Relaxed structures: Ta3Mo3ZnGe

A uniaxial stress strained Ta3Mo3ZnGe along [0001]. Positive strain is tensile. Indices refer to the conventional cell of the ordered crystal (R3). On the cubic axes of the simpler crystal in which Mo and Ta aren't told apart, [0001] is of the type <111>. The atoms and the rest of the lattice relaxed, so that the only stress is the imposed one.

Ta3Mo3ZnGe (R3), +0.8% uniaxial strain along [0001], relaxed in PBE (GPAW):
{"group": "R3", "cell": {"a": 7.144, "c": 8.828}, "sites": [["Ge", "3a", 0, 0, 0.5008], ["Mo", "9b", 0.0837, 0.4151, 0.4157], ["Ta", "9b", 0.0001, 0.7476, 0.2511], ["Zn", "3a", 0, 0, 0.9987]]}

Ta3Mo3ZnGe (R3), +1.6% uniaxial strain along [0001], relaxed in PBE (GPAW):
{"group": "R3", "cell": {"a": 7.125, "c": 8.898}, "sites": [["Ge", "3a", 0, 0, 0.5003], ["Mo", "9b", 0.0844, 0.4157, 0.4158], ["Ta", "9b", 0.0002, 0.748, 0.2511], ["Zn", "3a", 0, 0, 0.9989]]}

Ta3Mo3ZnGe (R3), +2.4% uniaxial strain along [0001], relaxed in PBE (GPAW):
{"group": "R3", "cell": {"a": 7.107, "c": 8.968}, "sites": [["Ge", "3a", 0, 0, 0.4999], ["Mo", "9b", 0.0851, 0.4163, 0.416], ["Ta", "9b", 0.0004, 0.7485, 0.251], ["Zn", "3a", 0, 0, 0.9991]]}

Ta3Mo3ZnGe (R3), +2.4% uniaxial strain along [0001], other dimensions held, relaxed in PBE (GPAW):
{"group": "R3", "cell": {"a": 7.163, "c": 8.968}, "sites": [["Ge", "3a", 0, 0, 0.5001], ["Mo", "9b", 0.0847, 0.4159, 0.4159], ["Ta", "9b", 0.0005, 0.7482, 0.2511], ["Zn", "3a", 0, 0, 0.9989]]}
